Relaxed structures: Y2Si2O7

Shear strain was applied to Y2Si2O7 between [010] and [100]. The strain is the decrease of the right angle between them, in hundredths of a radian. Only the atoms relaxed in the strained cells.

Y2Si2O7 (C2/m), +1.12% shear strain between [010] and [100], relaxed in PBE (GPAW):
{"group": "P-1", "cell": {"a": 4.791, "b": 5.668, "c": 5.73, "alpha": 105.26, "beta": 97.34, "gamma": 97.21}, "sites": [["O", "1d", 0.5, 0, 0], ["O", "2i", 0.2189, 0.0844, 0.3841], ["O", "2i", 0.2202, 0.3867, 0.0859], ["O", "2i", 0.2851, 0.6186, 0.6168], ["Si", "2i", 0.4108, 0.2185, 0.2189], ["Y", "2i", 0.002, 0.3084, 0.6935]]}

Y2Si2O7 (C2/m), +2.25% shear strain between [010] and [100], relaxed in PBE (GPAW):
{"group": "P-1", "cell": {"a": 4.791, "b": 5.637, "c": 5.761, "alpha": 105.26, "beta": 97.41, "gamma": 97.14}, "sites": [["O", "1d", 0.5, 0, 0], ["O", "2i", 0.2182, 0.0837, 0.3828], ["O", "2i", 0.221, 0.3881, 0.0867], ["O", "2i", 0.2851, 0.6195, 0.616], ["Si", "2i", 0.4108, 0.2182, 0.2192], ["Y", "2i", 0.0041, 0.3093, 0.6944]]}

Y2Si2O7 (C2/m), +3.38% shear strain between [010] and [100], relaxed in PBE (GPAW):
{"group": "P-1", "cell": {"a": 4.791, "b": 5.606, "c": 5.792, "alpha": 105.26, "beta": 97.48, "gamma": 97.07}, "sites": [["O", "1d", 0.5, 0, 0], ["O", "2i", 0.2176, 0.083, 0.3815], ["O", "2i", 0.2217, 0.3895, 0.0875], ["O", "2i", 0.285, 0.6205, 0.6152], ["Si", "2i", 0.4109, 0.2179, 0.2194], ["Y", "2i", 0.0061, 0.3102, 0.6953]]}
